Computed properties of MoNbAs3 (C2/m)

The starting structure is that of Mo2As3 (C2/m), with 1/2 of the Mo replaced by Nb in one ordered arrangement.

We optimised the atoms and lattice with plane-wave r2SCAN in our DFT code, keeping the symmetry. We then ran the hybrid HSE06 (our DFT code) on the result. For comparison we relaxed it with PBEsol (our DFT code).

Computing times, on virtual CPUs of a shared Intel Xeon server
Method | k-points | One run
r2SCAN (our DFT code) | 9×9×9 | 2.8 min on 6 CPUs
r2SCAN (VASP) | 9×9×9 | not given
PBEsol (our DFT code) | 9×9×9 | 3.5 min on 2 CPUs
r2SCAN+D3(BJ)-ATM (our DFT code) | 9×9×9 | 5.6 min on 2 CPUs
HSE06 (our DFT code) | 9×9×9 | 6.7 min on 16 CPUs
PBEsol+DMFT (w2dynamics) | 12×12×12 | not given
One run is the wall time to compute the 10-atom cell from scratch, at fixed geometry with those k-points, plus any analysis of its bands, orbitals and charges, which differs between methods. DMFT's k-points and times are for primitive cells, which can have fewer atoms, and one run covers its bands and all the iterations of its loop.

HSE06 tends to make a metal's bands too wide and its moments too large, so a GGA is often nearer to measurement. The density of states is a broadened average over interpolated bands, and can be 20% or more from the value at the Fermi level itself.

The crystal is monoclinic (C2/m). Its primitive cell in JSON:
{"lattice_angstrom": [[0.0, -3.3037, 0.0], [-4.1331, 1.6519, -5.6196], [5.914, 1.6519, -5.5085]], "species": ["As", "As", "As", "As", "As", "As", "Nb", "Nb", "Mo", "Mo"], "fractional": [[0.8662, 0.7694, 0.963], [0.1338, 0.2306, 0.037], [0.5861, 0.8625, 0.3098], [0.4139, 0.1375, 0.6902], [0.8962, 0.4217, 0.3707], [0.1038, 0.5783, 0.6293], [0.7527, 0.8676, 0.6377], [0.2473, 0.1324, 0.3623], [0.6487, 0.4351, 0.8623], [0.3513, 0.5649, 0.1377]]}

At 0 K, PBEsol finds no imaginary vibration at the zone centre, though the machine-learned potential PET-OMAD-S finds a vibration that is very soft or unstable.

Formation energy (eV/atom): r2SCAN gives −0.396, PBEsol gives −0.379
Volume per atom (Å³): r2SCAN gives 18.50, PBEsol gives 17.76
Bulk modulus (GPa): PBEsol gives 112
Density of states at E_F (states/eV per atom): r2SCAN gives 0.43, HSE06 gives 0.33, PBEsol gives 0.48
Shear modulus (GPa): PBEsol gives 64
Debye temperature from elasticity (K): PBEsol gives 366

It has no band gap in r2SCAN, and the states at the Fermi level are mainly Mo d and Nb d. It has none in HSE06 either. Dynamical mean-field theory (PBEsol+DMFT in w2dynamics; U = 3.2 eV and J = 0.53 eV on Mo d; U = 3 eV and J = 0.48 eV on Nb d; a static U of 2 eV on As p) describes the paramagnet at 600 K. Such results depend on U and J, and some true Mott insulators stay metals. The paramagnet is a Fermi liquid. It has a mass enhancement of 1.1 and no large unscreened d moment.